Relaxed structures: CoPtGeSi

Shear strain was applied to CoPtGeSi between [001] and [100]. The strain is the decrease of the right angle between them, in hundredths of a radian. Indices refer to the conventional cell of the ordered crystal (Pmc21). Only the atoms relaxed in the strained cells.

CoPtGeSi (Pmc21), relaxed in LDA (our DFT code):
{"group": "Pmc2_1", "cell": {"a": 3.412, "b": 5.916, "c": 5.3}, "sites": [["Co", "2b", 0.5, 0.449, 0.5069], ["Ge", "2a", 0, 0.3588, 0.8125], ["Pt", "2a", 0, 0.0585, 0.4974], ["Si", "2b", 0.5, 0.1947, 0.1831]]}

CoPtGeSi (Pmc21), relaxed in HSE06 (our DFT code):
{"group": "Pmc2_1", "cell": {"a": 3.427, "b": 5.968, "c": 5.333}, "sites": [["Co", "2b", 0.5, 0.4526, 0.5051], ["Ge", "2a", 0, 0.3551, 0.8162], ["Pt", "2a", 0, 0.0616, 0.4967], ["Si", "2b", 0.5, 0.1952, 0.182]]}

CoPtGeSi (Pmc21), +1.8% shear strain between [001] and [100], relaxed in r2SCAN (our DFT code):
{"group": "Pc", "cell": {"a": 3.456, "b": 5.991, "c": 5.345, "beta": 91.03}, "sites": [["Co", "2a", 0.4993, 0.4522, 0.9955], ["Ge", "2a", 0.0012, 0.3554, 0.6857], ["Pt", "2a", 0.9999, 0.0585, 0.0019], ["Si", "2a", 0.4997, 0.194, 0.317]]}

CoPtGeSi (Pmc21), +1.8% shear strain between [001] and [100], relaxed in PBEsol (VASP):
{"group": "Pc", "cell": {"a": 3.436, "b": 5.958, "c": 5.34, "beta": 91.03}, "sites": [["Co", "2a", 0.4997, 0.4484, 0.9931], ["Ge", "2a", 0.0012, 0.3578, 0.6865], ["Pt", "2a", 0.9996, 0.0587, 0.0029], ["Si", "2a", 0.4995, 0.1941, 0.3175]]}

CoPtGeSi (Pmc21), +1.8% shear strain between [001] and [100], relaxed in HSE06 (our DFT code):
{"group": "Pc", "cell": {"a": 3.429, "b": 5.97, "c": 5.33, "beta": 91.03}, "sites": [["Co", "2a", 0.4994, 0.4526, 0.995], ["Ge", "2a", 0.0014, 0.3551, 0.6837], ["Pt", "2a", 0.9996, 0.0615, 0.0032], ["Si", "2a", 0.4996, 0.1952, 0.3181]]}

CoPtGeSi (Pmc21), +3.6% shear strain between [001] and [100], relaxed in r2SCAN (our DFT code):
{"group": "Pc", "cell": {"a": 3.456, "b": 5.991, "c": 5.346, "beta": 92.06}, "sites": [["Co", "2a", 0.4986, 0.4521, 0.9958], ["Ge", "2a", 0.0024, 0.3552, 0.6854], ["Pt", "2a", 0.9998, 0.0585, 0.0016], ["Si", "2a", 0.4993, 0.1942, 0.3172]]}

CoPtGeSi (Pmc21), +3.6% shear strain between [001] and [100], relaxed in PBEsol (VASP):
{"group": "Pc", "cell": {"a": 3.437, "b": 5.958, "c": 5.341, "beta": 92.06}, "sites": [["Co", "2a", 0.4994, 0.4483, 0.9934], ["Ge", "2a", 0.0024, 0.3576, 0.6862], ["Pt", "2a", 0.9992, 0.0586, 0.0027], ["Si", "2a", 0.4989, 0.1943, 0.3177]]}

CoPtGeSi (Pmc21), +3.6% shear strain between [001] and [100], relaxed in HSE06 (our DFT code):
{"group": "Pc", "cell": {"a": 3.43, "b": 5.97, "c": 5.331, "beta": 92.06}, "sites": [["Co", "2a", 0.4987, 0.4525, 0.9953], ["Ge", "2a", 0.0029, 0.3549, 0.6835], ["Pt", "2a", 0.9992, 0.0614, 0.0029], ["Si", "2a", 0.4992, 0.1954, 0.3182]]}

CoPtGeSi (Pmc21), +5.4% shear strain between [001] and [100], relaxed in r2SCAN (our DFT code):
{"group": "Pc", "cell": {"a": 3.457, "b": 5.991, "c": 5.347, "beta": 93.09}, "sites": [["Co", "2a", 0.4979, 0.4519, 0.9963], ["Ge", "2a", 0.0037, 0.3549, 0.685], ["Pt", "2a", 0.9997, 0.0583, 0.0011], ["Si", "2a", 0.4988, 0.1945, 0.3175]]}

CoPtGeSi (Pmc21), +5.4% shear strain between [001] and [100], relaxed in PBEsol (VASP):
{"group": "Pc", "cell": {"a": 3.438, "b": 5.958, "c": 5.342, "beta": 93.09}, "sites": [["Co", "2a", 0.4992, 0.4481, 0.994], ["Ge", "2a", 0.0039, 0.3573, 0.6858], ["Pt", "2a", 0.9988, 0.0585, 0.0022], ["Si", "2a", 0.4982, 0.1947, 0.3181]]}

CoPtGeSi (Pmc21), +5.4% shear strain between [001] and [100], relaxed in LDA (our DFT code):
{"group": "Pc", "cell": {"a": 3.413, "b": 5.914, "c": 5.304, "beta": 93.09}, "sites": [["Co", "2a", 0.4991, 0.4485, 0.994], ["Ge", "2a", 0.0038, 0.3582, 0.6866], ["Pt", "2a", 0.9987, 0.0584, 0.0018], ["Si", "2a", 0.4983, 0.1953, 0.3176]]}

CoPtGeSi (Pmc21), +5.4% shear strain between [001] and [100], relaxed in HSE06 (our DFT code):
{"group": "Pc", "cell": {"a": 3.43, "b": 5.97, "c": 5.332, "beta": 93.09}, "sites": [["Co", "2a", 0.4982, 0.4523, 0.9959], ["Ge", "2a", 0.0045, 0.3546, 0.6831], ["Pt", "2a", 0.9988, 0.0613, 0.0025], ["Si", "2a", 0.4986, 0.1957, 0.3185]]}
